Relaxed structures: Pd2Au3In3

One point defect at a time was put into Pd2Au3In3: Au-on-Pd antisite; Pd-on-In antisite. The perfect cell has 24 atoms. Its lattice was held, and the atoms relaxed.

Pd2Au3In3 (P31m), relaxed in r2SCAN:
{"group": "P31m", "cell": {"a": 7.238, "c": 3.247}, "sites": [["Au", "3c", 0, 0.7742, 0.0064], ["In", "3c", 0, 0.3953, 0.497], ["Pd", "2b", "1/3", "2/3", 0.9949]]}

Pd2Au3In3 (P31m), relaxed in PBEsol:
{"group": "P31m", "cell": {"a": 7.189, "c": 3.213}, "sites": [["Au", "3c", 0, 0.7738, 0.9961], ["In", "3c", 0, 0.3948, 0.5017], ["Pd", "2b", "1/3", "2/3", 0.0032]]}

Pd2Au3In3 (P31m), relaxed in r2SCAN+SOC:
{"group": "P31m", "cell": {"a": 7.216, "c": 3.251}, "sites": [["Au", "3c", 0, 0.7745, 0.0052], ["In", "3c", 0, 0.3943, 0.4976], ["Pd", "2b", "1/3", "2/3", 0.9958]]}

A neutral Au-on-Pd antisite in Pd2Au3In3 (P31m), 24-atom cell, relaxed in r2SCAN:
{"group": "R3", "cell": {"a": 12.537, "c": 9.74}, "sites": [["Au", "3a", 0, 0, 0.9998], ["Au", "9b", 0.0728, 0.5913, 0.675], ["Au", "9b", 0.0736, 0.8178, 0.6636], ["Au", "9b", 0.0762, 0.5902, 0.9927], ["In", "9b", 0.1956, 0.0635, 0.5], ["In", "9b", 0.1986, 0.4577, 0.8357], ["In", "9b", 0.2021, 0.4581, 0.4986], ["Pd", "3a", 0, 0, 0.3262], ["Pd", "3a", 0, 0, 0.6754], ["Pd", "9b", 0.0012, 0.3335, 0.6672]]}

A neutral Au-on-Pd antisite in Pd2Au3In3 (P31m), 24-atom cell, relaxed in PBEsol:
{"group": "R3", "cell": {"a": 12.452, "c": 9.639}, "sites": [["Au", "3a", 0, 0, 0.3337], ["Au", "9b", 0.0734, 0.5911, 0.0081], ["Au", "9b", 0.0738, 0.818, 0.9973], ["Au", "9b", 0.0762, 0.5903, 0.3265], ["In", "9b", 0.1959, 0.0643, 0.8331], ["In", "9b", 0.1987, 0.4575, 0.1687], ["In", "9b", 0.2021, 0.4584, 0.8322], ["Pd", "3a", 0, 0, 0.0087], ["Pd", "3a", 0, 0, 0.6586], ["Pd", "9b", 0.0002, 0.3343, 0.6671]]}

A neutral Au-on-Pd antisite in Pd2Au3In3 (P31m), 24-atom cell, relaxed in r2SCAN+SOC:
{"group": "R3", "cell": {"a": 12.499, "c": 9.754}, "sites": [["Au", "3a", 0, 0, 0], ["Au", "9b", 0.0731, 0.5912, 0.6765], ["Au", "9b", 0.0735, 0.8175, 0.6628], ["Au", "9b", 0.076, 0.5907, 0.9928], ["In", "9b", 0.1956, 0.0638, 0.4996], ["In", "9b", 0.1987, 0.457, 0.8355], ["In", "9b", 0.2029, 0.4582, 0.4988], ["Pd", "3a", 0, 0, 0.3254], ["Pd", "3a", 0, 0, 0.6753], ["Pd", "9b", 0.0003, 0.3346, 0.3337]]}

A neutral Pd-on-In antisite in Pd2Au3In3 (P31m), 24-atom cell, relaxed in r2SCAN:
24
Lattice="3.6191 6.2684 -3.2467 3.6191 -6.2684 -3.2467 -7.2382 0 -3.2467" pbc="T T T"
Au 1.704 0 -6.61
Pd 0.013 -4.092 -6.501
Pd -3.592 -2.02 -6.495
Au -0.82 -1.377 -6.541
Au -0.82 1.377 -6.541
Pd -3.592 2.02 -6.495
Pd 0.013 4.092 -6.501
In 4.4 0 -5.05
In -2.202 -3.816 -4.908
In -2.202 3.816 -4.908
In 1.373 -2.376 -4.839
In 1.373 2.376 -4.839
In -2.826 0 -4.722
Au 2.79 -4.836 -3.374
Au 2.79 4.836 -3.374
Pd -0.039 -4.098 -3.221
Au -5.522 0 -3.192
Au 1.641 0 -3.152
Pd -0.039 4.098 -3.221
Au -0.863 -1.406 -3.103
Au -0.863 1.406 -3.103
In 1.474 -2.521 -1.615
Pd -2.903 0 -1.603
In 1.474 2.521 -1.615

A neutral Pd-on-In antisite in Pd2Au3In3 (P31m), 24-atom cell, relaxed in PBEsol:
24
Lattice="3.5947 6.2262 -3.2131 3.5947 -6.2262 -3.2131 -7.1894 0 -3.2131" pbc="T T T"
Au 1.696 0 -6.612
Au -0.814 -1.368 -6.514
Au -0.814 1.368 -6.514
Pd 0.017 -4.075 -6.398
Pd -3.577 -1.992 -6.438
Pd -3.577 1.992 -6.438
Pd 0.017 4.075 -6.398
In 4.345 0 -5.012
In -2.189 -3.75 -4.858
In -2.189 3.75 -4.858
In 1.355 -2.299 -4.799
In 1.355 2.299 -4.799
In -2.784 0 -4.674
Au 2.776 -4.797 -3.321
Au 2.776 4.797 -3.321
Pd -0.031 -4.063 -3.22
Au -5.488 0 -3.166
Pd -0.031 4.063 -3.22
Au -0.859 -1.401 -3.036
Au 1.617 0 -3.031
Au -0.859 1.401 -3.036
In 1.472 -2.524 -1.593
Pd -2.874 0 -1.576
In 1.472 2.524 -1.593

A neutral Pd-on-In antisite in Pd2Au3In3 (P31m), 24-atom cell, relaxed in r2SCAN+SOC:
24
Lattice="3.6081 6.2494 -3.2515 3.6081 -6.2494 -3.2515 -7.2162 0 -3.2515" pbc="T T T"
Au 1.697 0 -6.666
Au -0.817 -1.37 -6.572
Au -0.817 1.37 -6.572
Pd 0.02 -4.079 -6.497
Pd -3.585 -2.002 -6.51
Pd -3.585 2.002 -6.51
Pd 0.02 4.079 -6.497
In 4.389 0 -5.071
In -2.2 -3.794 -4.922
In -2.2 3.794 -4.922
In 1.353 -2.32 -4.847
In 1.353 2.32 -4.847
In -2.792 0 -4.726
Au 2.786 -4.818 -3.381
Au 2.786 4.818 -3.381
Pd -0.041 -4.079 -3.237
Au -5.506 0 -3.204
Pd -0.041 4.079 -3.237
Au -0.86 -1.401 -3.078
Au 1.626 0 -3.091
Au -0.86 1.401 -3.078
In 1.476 -2.528 -1.614
Pd -2.894 0 -1.599
In 1.476 2.528 -1.614
